Orthorhombic Al6P3As2Sb from first principles

Al6P3As2Sb was built from Ga6P3As2Sb (Pmm2; itself made from GaAs by substitution) by replacing Ga by Al.

Structure relaxed by r2SCAN in our DFT code. Also run on that structure: the hybrid HSE06 (VASP).

Computing times, on virtual CPUs of a shared AMD EPYC server
Method | k-points | One run
r2SCAN (our DFT code) | 7×7×2 | 88 s on 1 CPU
HSE06 (VASP) | 4×4×1 | not given
HSEsol (our DFT code) | 4×4×1 | 84 s on 1 CPU
One run is the wall time to compute the 12-atom cell from scratch, at fixed geometry with those k-points, plus any analysis of its bands, orbitals and charges, which differs between methods. Semilocal runs correct the energies, forces and stresses of HSEsol (our DFT code) for a coarse k-mesh, and a single run's time leaves them out.

Spin-orbit coupling is left out of the properties listed below, though the crystal holds Sb. The formation energy's elemental references include orthorhombic P. For the thermal conductivity, force constants were fitted to randomly displaced supercells, with k-meshes of their own, for the phonons' Boltzmann equation with three-phonon, four-phonon and isotope scattering. The crystal is perfect, ordered and at its 0 K volume, and conduction and scattering by electrons are left out. With r2SCAN or PBEsol, half of about 90 measured crystals came within a fifth and nine in ten within a factor of 2, not counting the softest and most anharmonic, for which no value is given. A random alloy can conduct several times less than an ordered one, and tens of times less if its masses differ widely. A learned potential lacks long-range dipole forces, and is typically 10 to 25% from DFT.

The crystal is orthorhombic (Pmm2). Its primitive cell in POSCAR format:
Al6P3As2Sb
1.0
4.0016 0 0
0 4.0016 0
0 0 16.9685
P Al As Sb
3 6 2 1
Direct
0.5 0 0.2491
0 0.5 0.4053
0 0.5 0.7575
0 0 0.0034
0.5 0.5 0.171
0 0 0.3272
0.5 0.5 0.4836
0 0 0.6791
0.5 0.5 0.8358
0.5 0 0.9196
0 0.5 0.0872
0.5 0 0.5813

Band gap (eV): r2SCAN gives 1.08, HSE06 gives 1.40
Formation energy (eV/atom): r2SCAN gives −0.594
Volume per atom (Å³): r2SCAN gives 22.64
Mean lattice thermal conductivity at 300 K (W/(m K)): r2SCAN gives 35.1

In r2SCAN the gap is indirect; the valence edge is mainly Sb p and Al p. PBEsol in our DFT code disagrees on the formation energy, giving −0.423 eV/atom. Local-orbital LDA in the program SIESTA disagrees on the band gap, giving 0.72 eV.

At 0 K, r2SCAN finds no imaginary vibration at the zone centre.